Relaxed structures: CdS

Films of CdS with (11-20) faces were cut to different thicknesses. Each has the bulk's composition, and bare surfaces. The in-plane lattice was held at the bulk's, and all atoms relaxed.

The (11-20) surface of CdS (P63mc), 8.2 Å film, relaxed in PBEsol (VASP):
16
Lattice="6.721 0 0 0 7.1529 0 0 0 19.1773" pbc="T T F"
S 4.221 1.304 6.325
S 0.861 5.849 6.325
Cd 6.519 0.801 6.988
Cd 3.158 6.352 6.988
Cd 3.453 2.408 8.424
Cd 0.092 4.744 8.424
S 0.902 2.345 8.612
S 4.263 4.808 8.612
S 4.263 1.231 10.565
S 0.902 5.922 10.565
Cd 0.092 1.168 10.754
Cd 3.453 5.985 10.754
Cd 3.158 2.776 12.189
Cd 6.519 4.377 12.189
S 0.861 2.273 12.853
S 4.221 4.88 12.853
